Computed properties of CsInCl2 (R-3m)

CsInCl2 was built from CsTlBr2 (R-3m) by replacing Tl by In, then replacing Br by Cl.

Method
r2SCAN: meta-GGA DFT (our DFT code), gave the structure
HSE06: hybrid DFT (our DFT code), at the r2SCAN geometry
PBEsol: plane-wave DFT (our DFT code), relaxed for itself

Computing times, on virtual CPUs of a shared Intel Xeon server
Method | k-points | One run
r2SCAN (our DFT code) | 7×7×7 | 1.8 min on 1 CPU
PBEsol (our DFT code) | 7×7×7 | 49 s on 1 CPU
mBEEF (VASP) | 7×7×7 | not given
LAK (VASP) | 7×7×7 | not given
HSE06 (our DFT code) | 4×4×4 | 2 min on 1 CPU
M06-SX (VASP) | 4×4×4 | not given
One run is the wall time to compute the 4-atom cell from scratch, at fixed geometry with those k-points, plus any analysis of its bands, orbitals and charges, which differs between methods.

A machine-learned potential finds that this structure, once disturbed, distorts and gains at least 12 meV per atom.

Properties
Band gap (eV): r2SCAN gives 3.04, HSE06 gives 3.58, PBEsol gives 2.58
Formation energy (eV/atom): r2SCAN gives −1.564, PBEsol gives −1.377
Volume per atom (Å³): r2SCAN gives 37.49, PBEsol gives 35.70
Bulk modulus (GPa): PBEsol gives 19
Harmonic-mean electron mass (m_e): r2SCAN gives 0.518, PBEsol gives 0.477
Long-wavelength refractive index: r2SCAN gives 1.79, PBEsol gives 1.87

In r2SCAN the gap is indirect; the valence edge is mainly Cl p and In s; the conduction edge is mainly In p.

Stability
At 0 K, r2SCAN finds a vibration that is very soft or unstable, though PBEsol finds no imaginary vibration at the zone centre.

Structure
The crystal is trigonal (R-3m). Its primitive cell in JSON:
{"lattice_angstrom": [[-2.3846, -4.1302, 0.0], [4.7692, 0.0, 0.0], [0.0, 2.7535, 7.613]], "species": ["Cl", "Cl", "Cs", "In"], "fractional": [[0.4836, 0.2418, 0.7254], [0.5164, 0.7582, 0.2746], [0.0, 0.0, 0.0], [0.0, 0.5, 0.5]]}

Cs has 6 Cl at 3.46 Å; In has 6 Cl at 3.24 Å.